Orthorhombic ErCoSi3 from first principles

The starting structure is Materials Project mp-1205515.

Method
VASP relaxed the atoms and the lattice in PBE, with PBE PAW potentials (Si, Co, Er_3), a 520 eV cutoff, Gaussian smearing of 0.1 eV and 7×7×7 k-points along the computed cell's own vectors. The spins are collinear and spin–orbit coupling is left out, so no moment has an orbital part. An atom's moment is the part within a sphere round it, so the atoms' moments needn't add up to the cell's.

Computing times, on virtual CPUs of a shared Intel Xeon server
Method | k-points | Work | Runs | Total CPU time
PBE (VASP) | 7×7×7 | 1 cell of 10 atoms, relaxed | 6 | 2.5 h
A total includes any relaxation, mostly from another method's geometry, and further runs for band edges, spin states, other properties or references, whose cells and meshes can differ.

The 4f electrons of Er are frozen in the core, as in Er³⁺, so no computed moment includes theirs. By Hund's rules the free ion has 9 μB, from spin and orbit together, and a crystal's field can lower that. The PBE formation energy is against the pure elements, each relaxed by the same method, and has no fitted corrections. In a test on known compounds, such values lay typically 0.05 eV per atom from measured enthalpies, and over 0.18 in one case of ten. It doesn't show whether the crystal is stable against other compounds.

Structure
The crystal is orthorhombic (Cmmm). Its 10-atom cell in extended XYZ format, in Å:
10
Lattice="3.9082 0 0 0 0 3.9339 1.9541 -10.5067 0" pbc="T T T"
Si 1.954 -9.324 1.967
Si 3.908 -1.183 1.967
Si 1.954 -5.97 0
Si 3.908 -4.536 0
Si 1.954 -1.184 0
Si 3.908 -9.323 0
Co 1.954 -8.205 0
Co 3.908 -2.302 0
Er 1.954 -3.553 1.967
Er 3.908 -6.954 1.967

Spin moments in μB, without the 4f electrons of Er, in the same order of atoms:
PBE: 0.00 0.00 0.00 0.00 0.00 0.00 0.00 0.00 0.00 0.00

Results
Net spin moment of the 10-atom cell, without the 4f electrons of Er: PBE gives 0.00 μB
Formation energy: PBE gives −0.651 eV/atom
Volume: PBE gives 16.15 Å³ per atom

In PBE the state given has no atom with a moment of 0.1 μB or more, and no gap or one of under 0.1 eV. Its spins started with sizes of 2.5 μB on Co. The crystal was first relaxed from a start with parallel spins, and two other patterns of signs were then tried at that geometry. Both ended with much the same moments as the first. An order that wasn't tried may lie lower. The relaxation kept the symmetry of the atoms and their starting spins. Any distortions of under 0.02 Å were then averaged out.